InGaAl2 (Pm)

InGaAl2 was derived from GaAl (Pm; itself made from Al by substitution) by replacing 50% of the Ga by In in an ordered pattern.

How was it computed?
PBEsol: plane-wave DFT, gave the structure
PET-OMat-S: machine-learned potential, relaxed for itself
r2SCAN: meta-GGA DFT, relaxed for itself

Computing times, on virtual CPUs of a shared Intel Xeon (Granite Rapids) server
Method | k-points | One run
PBEsol | 7×12×4 | 2.1 min on 1 CPU
r2SCAN | 7×12×4 | 2.3 min on 1 CPU
PET-OMat-S | n/a | under 1 s on 1 CPU
One run is the wall time to compute the 8-atom cell from scratch, at fixed geometry with those k-points, plus any analysis of its bands, orbitals and charges, which differs between methods.

An atom moved by 0.8 Å as the cell relaxed, so its bonds may not be those that it was built with. A machine-learned potential finds that this structure, once disturbed, distorts and gains at least 18 meV per atom. The density of states is a broadened average over interpolated bands, and can be 20% or more from the value at the Fermi level itself.

Where are the atoms?
The crystal is monoclinic (Pm). Its primitive cell in extended XYZ format, in Å:
8
Lattice="-5.1208 0 0.1146 0 3.0179 0 1.9319 0 -9.959" pbc="T T T"
Al -3.131 0 -2.383
Al -2.231 1.509 -0.147
Al -3.215 1.509 -7.149
Al -0.611 1.509 -2.459
In -2.864 0 -9.784
In -1.368 0 -5.032
Ga -0.497 0 -7.753
Ga -3.958 1.509 -4.555

What is known of its stability?
At 0 K, PET-OMat-S finds a vibration that is very soft or unstable. In PBEsol it is unstable against its elements.

What does the calculation predict?
Method | Formation energy (eV/atom) | Volume per atom (Å³) | Bulk modulus (GPa) | Density of states within 0.4 eV of E_F (states/eV per atom)
PBEsol | 0.104 | 19.15 | n/a | 0.39
PET-OMat-S | 0.116 | 20.20 | 50 | n/a
r2SCAN | 0.160 | 19.21 | n/a | 0.37

It has no band gap in PBEsol.